Relaxed structures: Li

Films of Li with (110) faces were cut to different thicknesses. Each has the bulk's composition, and bare surfaces. The in-plane lattice was held at the bulk's, and all atoms relaxed.

The (110) surface of Li (Im-3m), 4.9 Å film, relaxed in PBEsol (our DFT code):
2
Lattice="2.9751 0 0 -0.9917 2.805 0 0 0 15.4292" pbc="T T F"
Li 0.992 1.402 6.583
Li 0 0 8.846

The (110) surface of Li (Im-3m), 4.9 Å film, relaxed in PBE (VASP):
2
Lattice="2.9803 0 0 -0.9934 2.8098 0 0 0 15.4292" pbc="T T F"
Li 0.993 1.405 6.584
Li 0 0 8.845

The (110) surface of Li (Im-3m), 4.9 Å film, relaxed in r2SCAN (our DFT code):
2
Lattice="3.0124 0 0 -1.0041 2.8401 0 0 0 15.4292" pbc="T T F"
Li 1.004 1.42 6.573
Li 0 0 8.857

The (110) surface of Li (Im-3m), 7.3 Å film, relaxed in PBEsol (our DFT code):
3
Lattice="2.9751 0 0 -0.9917 2.805 0 0 0 17.8584" pbc="T T F"
Li 0.992 1.402 6.592
Li 0 0 8.929
Li 0.992 1.402 11.267

The (110) surface of Li (Im-3m), 7.3 Å film, relaxed in PBE (VASP):
3
Lattice="2.9803 0 0 -0.9934 2.8098 0 0 0 17.8584" pbc="T T F"
Li 0.993 1.405 6.587
Li 0 0 8.929
Li 0.993 1.405 11.271

The (110) surface of Li (Im-3m), 7.3 Å film, relaxed in r2SCAN (our DFT code):
3
Lattice="3.0124 0 0 -1.0041 2.8401 0 0 0 17.8584" pbc="T T F"
Li 1.004 1.42 6.565
Li 0 0 8.929
Li 1.004 1.42 11.293

The (110) surface of Li (Im-3m), 9.7 Å film, relaxed in PBEsol (our DFT code):
4
Lattice="2.9751 0 0 -0.9917 2.805 0 0 0 20.2875" pbc="T T F"
Li 0.992 1.402 6.589
Li 0 0 8.926
Li 0.992 1.402 11.362
Li 0 0 13.698

The (110) surface of Li (Im-3m), 9.7 Å film, relaxed in PBE (VASP):
4
Lattice="2.9803 0 0 -0.9934 2.8098 0 0 0 20.2875" pbc="T T F"
Li 0.993 1.405 6.584
Li 0 0 8.921
Li 0.993 1.405 11.366
Li 0 0 13.704

The (110) surface of Li (Im-3m), 9.7 Å film, relaxed in r2SCAN (our DFT code):
4
Lattice="3.0124 0 0 -1.0041 2.8401 0 0 0 20.2875" pbc="T T F"
Li 1.004 1.42 6.55
Li 0 0 8.91
Li 1.004 1.42 11.378
Li 0 0 13.738

The (110) surface of Li (Im-3m), 12.1 Å film, relaxed in PBEsol (our DFT code):
5
Lattice="2.9751 0 0 -0.9917 2.805 0 0 0 22.7167" pbc="T T F"
Li 0.992 1.402 6.583
Li 0 0 8.918
Li 0.992 1.402 11.358
Li 0 0 13.799
Li 0.992 1.402 16.133

The (110) surface of Li (Im-3m), 12.1 Å film, relaxed in PBE (VASP):
5
Lattice="2.9803 0 0 -0.9934 2.8098 0 0 0 22.7167" pbc="T T F"
Li 0.993 1.405 6.576
Li 0 0 8.912
Li 0.993 1.405 11.358
Li 0 0 13.805
Li 0.993 1.405 16.14

The (110) surface of Li (Im-3m), 12.1 Å film, relaxed in r2SCAN (our DFT code):
5
Lattice="3.0124 0 0 -1.0041 2.8401 0 0 0 22.7167" pbc="T T F"
Li 1.004 1.42 6.529
Li 0 0 8.886
Li 1.004 1.42 11.358
Li 0 0 13.831
Li 1.004 1.42 16.188
